Relaxed structures: W3Ag

Films of W3Ag with (111) faces were cut to different thicknesses. Each has the bulk's composition, and bare surfaces. The in-plane lattice was held at the bulk's, and all atoms relaxed.

The (111) surface of W3Ag (Pm-3m), 4.6 Å film, relaxed in PBEsol (VASP):
8
Lattice="5.6158 0 0 -2.8079 4.8634 0 0 0 15.2912" pbc="T T F"
Ag 1.404 0.811 6.183
W 4.212 0.81 6.67
W 0 3.242 6.67
W 2.808 3.242 6.67
W 0 0 8.621
W 2.808 0 8.621
W 1.404 2.432 8.621
Ag -1.404 2.432 9.108

The (111) surface of W3Ag (Pm-3m), 6.9 Å film, relaxed in PBEsol (VASP):
12
Lattice="5.6158 0 0 -2.8079 4.8634 0 0 0 17.5824" pbc="T T F"
Ag 1.404 0.811 6.264
W 4.212 0.747 6.6
W 0.055 3.274 6.6
W 2.753 3.274 6.6
W 0 0 8.791
W 2.808 0 8.791
Ag -1.404 2.432 8.791
W 1.404 2.432 8.791
W 0.055 1.589 10.983
W 2.753 1.589 10.983
W -1.404 4.116 10.983
Ag 1.404 4.053 11.319

The (111) surface of W3Ag (Pm-3m), 9.2 Å film, relaxed in PBEsol (VASP):
16
Lattice="5.6158 0 0 -2.8079 4.8634 0 0 0 19.8736" pbc="T T F"
Ag 1.404 0.811 6.207
W 4.212 0.774 6.62
W 0.032 3.261 6.62
W 2.776 3.261 6.62
W 0.024 0.014 8.747
W 2.784 0.014 8.747
W 1.404 2.404 8.747
Ag -1.404 2.432 8.876
Ag 1.404 4.053 10.998
W 0.024 1.607 11.126
W 2.784 1.607 11.126
W -1.404 4.08 11.126
W 4.212 0.847 13.254
W -0.032 3.224 13.254
W 2.84 3.224 13.254
Ag 1.404 0.811 13.667
